Relaxed structures: Fe12Pt3Pd

One point defect at a time was put into Fe12Pt3Pd: Fe vacancy (next to 8 Fe and 4 Pt); Pt vacancy (site 1 of 2); Pt vacancy (site 2 of 2). The perfect cell has 32 atoms. Its lattice was held, and the atoms relaxed.

A neutral Fe vacancy (next to 8 Fe and 4 Pt) in Fe12Pt3Pd (I4/mmm), 32-atom cell, spin-polarized, relaxed in PBEsol:
{"group": "C222", "cell": {"a": 7.325, "b": 14.735, "c": 7.325}, "sites": [["Fe", "2a", 0, 0, 0], ["Fe", "2b", 0, 0.5, 0], ["Fe", "2d", 0, 0, 0.5], ["Fe", "4g", 0, 0.2432, 0], ["Fe", "4h", 0, 0.2492, 0.5], ["Fe", "8l", 0.0001, 0.1238, 0.7448], ["Fe", "8l", 0.0004, 0.3754, 0.748], ["Fe", "8l", 0.2416, 0.378, 0.5005], ["Fe", "8l", 0.2418, 0.3738, 0], ["Pd", "4k", 0.25, 0.25, 0.2527], ["Pt", "4k", 0.25, 0.25, 0.7473], ["Pt", "8l", 0.2453, 0.4992, 0.2518]]}

A neutral Pt vacancy (site 1 of 2) in Fe12Pt3Pd (I4/mmm), 32-atom cell, spin-polarized, relaxed in PBEsol:
{"group": "Amm2", "cell": {"a": 7.325, "b": 7.325, "c": 14.735}, "sites": [["Fe", "4c", 0.249, 0, 0.8753], ["Fe", "4c", 0.2515, 0, 0.6245], ["Fe", "4c", 0.2558, 0, 0.3719], ["Fe", "4c", 0.2584, 0, 0.1285], ["Fe", "4d", 0, 0.2484, 0.1256], ["Fe", "4d", 0, 0.2495, 0.3745], ["Fe", "4e", 0.5, 0.2428, 0.1275], ["Fe", "4e", 0.5, 0.2438, 0.3725], ["Fe", "8f", 0.2509, 0.2496, 0.0003], ["Fe", "8f", 0.2559, 0.2441, 0.2499], ["Pd", "2a", 0, 0, 0.4991], ["Pd", "2b", 0.5, 0, 0.9988], ["Pt", "2a", 0, 0, 0.0013], ["Pt", "2a", 0, 0, 0.2505], ["Pt", "2a", 0, 0, 0.7487], ["Pt", "2b", 0.5, 0, 0.4999], ["Pt", "2b", 0.5, 0, 0.7508]]}

A neutral Pt vacancy (site 2 of 2) in Fe12Pt3Pd (I4/mmm), 32-atom cell, spin-polarized, relaxed in PBEsol:
{"group": "Cmmm", "cell": {"a": 7.325, "b": 14.735, "c": 7.325}, "sites": [["Fe", "8m", 0.25, 0.25, 0.2491], ["Fe", "8n", 0, 0.1211, 0.2426], ["Fe", "8n", 0, 0.3748, 0.2497], ["Fe", "8o", 0.2435, 0, 0.2435], ["Fe", "8p", 0.2434, 0.1222, 0], ["Fe", "8q", 0.2489, 0.1242, 0.5], ["Pd", "2b", 0, 0.5, 0], ["Pd", "2d", 0, 0, 0.5], ["Pt", "2c", 0, 0.5, 0.5], ["Pt", "4i", 0, 0.2509, 0], ["Pt", "4j", 0, 0.2481, 0.5]]}
